Relaxed structures: MgRuIrSn

Films of MgRuIrSn with (110) faces were cut to different thicknesses. Each has the bulk's composition, and bare surfaces. The in-plane lattice was held at the bulk's, and all atoms relaxed.

The (110) surface of MgRuIrSn (F-43m), 4.4 Å film, relaxed in r2SCAN (VASP):
8
Lattice="6.2916 0 0 0 4.4489 0 0 0 15.2167" pbc="T T F"
Mg 3.14 2.224 5.993
Sn 6.288 2.224 6.027
Ir 1.388 0 6.998
Ru 4.914 0 7.012
Ru 1.768 2.224 8.205
Ir 4.534 2.224 8.218
Sn 3.142 0 9.19
Mg 6.286 0 9.223

The (110) surface of MgRuIrSn (F-43m), 4.4 Å film, relaxed in PBEsol (VASP):
8
Lattice="6.2697 0 0 0 4.4333 0 0 0 15.2167" pbc="T T F"
Mg 3.133 2.217 5.981
Sn 6.262 2.217 6.041
Ir 1.38 0 6.996
Ru 4.899 0 7.014
Ru 1.764 2.217 8.203
Ir 4.515 2.217 8.22
Sn 3.127 0 9.176
Mg 6.268 0 9.236

The (110) surface of MgRuIrSn (F-43m), 6.7 Å film, relaxed in r2SCAN (VASP):
12
Lattice="6.2916 0 0 0 4.4489 0 0 0 17.4334" pbc="T T F"
Sn 0 2.224 6.409
Mg 3.13 2.224 6.382
Ru 4.769 0 6.594
Ir 1.529 0 6.653
Sn 3.173 0 8.717
Mg 6.269 0 8.717
Ru 1.572 2.224 8.717
Ir 4.733 2.224 8.717
Ir 1.529 0 10.78
Ru 4.769 0 10.839
Sn 0 2.224 11.024
Mg 3.13 2.224 11.052

The (110) surface of MgRuIrSn (F-43m), 6.7 Å film, relaxed in PBEsol (VASP):
12
Lattice="6.2697 0 0 0 4.4333 0 0 0 17.4334" pbc="T T F"
Mg 3.119 2.217 6.341
Sn 6.268 2.217 6.418
Ru 4.755 0 6.607
Ir 1.522 0 6.661
Sn 3.16 0 8.717
Mg 6.249 0 8.717
Ru 1.576 2.217 8.717
Ir 4.709 2.217 8.717
Ir 1.522 0 10.772
Ru 4.755 0 10.826
Sn 6.268 2.217 11.016
Mg 3.119 2.217 11.093

The (110) surface of MgRuIrSn (F-43m), 8.9 Å film, relaxed in r2SCAN (VASP):
16
Lattice="6.2916 0 0 0 4.4489 0 0 0 19.6501" pbc="T T F"
Mg 3.126 2.224 6.347
Sn 6.281 2.224 6.387
Ir 1.524 0 6.644
Ru 4.759 0 6.593
Sn 3.165 0 8.734
Ru 1.579 2.224 8.694
Ir 4.738 2.224 8.712
Mg 6.287 0 8.762
Ir 1.592 0 10.938
Sn 0.019 2.224 10.916
Mg 3.141 2.224 10.888
Ru 4.725 0 10.956
Ir 4.67 2.224 13.006
Ru 1.613 2.224 13.057
Sn 3.135 0 13.263
Mg 6.272 0 13.303

The (110) surface of MgRuIrSn (F-43m), 8.9 Å film, relaxed in PBEsol (VASP):
16
Lattice="6.2697 0 0 0 4.4333 0 0 0 19.6501" pbc="T T F"
Mg 3.115 2.217 6.3
Sn 6.26 2.217 6.385
Ru 4.749 0 6.624
Ir 1.516 0 6.669
Ru 1.576 2.217 8.677
Ir 4.716 2.217 8.698
Sn 3.151 0 8.753
Mg 6.265 0 8.784
Sn 0.016 2.217 10.897
Mg 3.13 2.217 10.866
Ir 1.581 0 10.952
Ru 4.711 0 10.973
Ru 1.614 2.217 13.026
Ir 4.65 2.217 12.981
Sn 3.125 0 13.265
Mg 6.25 0 13.35
